Magnetic moments of Na8Ag6Fe2O9 (P-3)

The starting structure is that of Na14Cd2O9 (P-3), with Cd replaced by Fe, and the Na on one of its sites replaced by Ag.

VASP relaxed the atoms and the lattice in PBE+U, with PBE PAW potentials (O, Na_pv, Fe_pv, Ag), a 520 eV cutoff, Gaussian smearing of 0.05 eV, U = 5.3 eV on Fe d and 4×4×2 k-points along the computed cell's own vectors. r2SCAN was run once at that geometry, with no U, from the same starting spins. The spins are collinear and spin–orbit coupling is left out, so no moment has an orbital part. An atom's moment is the part within a sphere round it, so the atoms' moments needn't add up to the cell's. In a test, such moments on V to Ni lay typically 0.2 to 0.4 μB from measured ordered moments. In a test, a search of spin orders like the one below ended with antiparallel spins for three in four known antiferromagnets, and with parallel ones for seven in eight ferromagnets.

Computing times, on virtual CPUs of a shared Intel Xeon server
Method | k-points | Work | Runs | Total CPU time
PBE+U (VASP) | 4×4×2 | 1 cell of 25 atoms, relaxed | 6 | 1.9 h
r2SCAN (VASP) | 4×4×2 | 1 cell of 25 atoms, fixed geometry | 1 | 44 min
A total includes any relaxation, mostly from another method's geometry, and further runs for band edges, spin states, other properties or references, whose cells and meshes can differ.

In a metal, r2SCAN tends to overstate moments. The PBE+U formation energy is against the pure elements, each relaxed by the same method but with no U on Fe. It includes the fitted corrections of Wang et al. (2021) that the Materials Project uses: −0.687 eV for each O and −2.256 eV for each Fe. In a test on known compounds, such values lay typically 0.05 eV per atom from measured enthalpies, and over 0.18 in one case of ten. It doesn't show whether the crystal is stable against other compounds.

The crystal is trigonal (P-3). Its 25-atom cell in JSON:
{"lattice_angstrom": [[6.5818, 0.0, 0.0], [-3.2909, 5.7, 0.0], [0.0, 0.0, 10.0974]], "species": ["O", "O", "O", "O", "O", "O", "O", "O", "O", "Na", "Na", "Na", "Na", "Na", "Na", "Na", "Na", "Fe", "Fe", "Ag", "Ag", "Ag", "Ag", "Ag", "Ag"], "fractional": [[0.2948, 0.92, 0.3561], [0.6253, 0.7052, 0.3561], [0.08, 0.3747, 0.3561], [0.7052, 0.08, 0.6439], [0.3747, 0.2948, 0.6439], [0.92, 0.6253, 0.6439], [0.0, 0.0, 0.0], [0.6667, 0.3333, 0.901], [0.3333, 0.6667, 0.099], [0.705, 0.0851, 0.4054], [0.0, 0.0, 0.2382], [0.0, 0.0, 0.7618], [0.0851, 0.3801, 0.5946], [0.3801, 0.295, 0.4054], [0.9149, 0.6199, 0.4054], [0.295, 0.9149, 0.5946], [0.6199, 0.705, 0.5946], [0.6667, 0.3333, 0.7135], [0.3333, 0.6667, 0.2865], [0.3115, 0.4016, 0.9134], [0.9099, 0.3115, 0.0866], [0.5984, 0.9099, 0.9134], [0.0901, 0.6885, 0.9134], [0.6885, 0.5984, 0.0866], [0.4016, 0.0901, 0.0866]]}

Spin moments in μB, in the same order of atoms:
PBE+U: −0.15 −0.15 −0.15 0.15 0.15 0.15 0.00 0.10 −0.10 0.00 0.00 0.00 0.00 0.00 0.00 0.00 0.00 4.15 −4.15 0.02 −0.02 0.02 0.02 −0.02 −0.02
r2SCAN: −0.20 −0.20 −0.20 0.20 0.20 0.20 0.00 0.13 −0.13 0.00 0.00 0.00 0.00 0.00 0.00 0.00 0.00 3.92 −3.92 0.03 −0.03 0.03 0.03 −0.03 −0.03

Property | Method and value
Net spin moment of the 25-atom cell | PBE+U gives 0.00 μB, r2SCAN gives 0.00 μB
Formation energy | PBE+U gives −1.039 eV/atom
Volume | PBE+U gives 15.15 Å³ per atom

In PBE+U the state given has antiparallel spins that cancel, and no gap or one of under 0.1 eV. Its spins started with sizes of 5 μB on Fe. The crystal was first relaxed from a start with parallel spins, and one other pattern of signs was then tried at that geometry. That lay 13 meV per atom of Fe below the first state, so it was relaxed in its turn and is the one given. The first had parallel spins, with a net moment of 9.72 μB for this cell. An order that wasn't tried may lie lower. The relaxation kept the symmetry of the atoms and their starting spins. Any distortions of under 0.02 Å were then averaged out.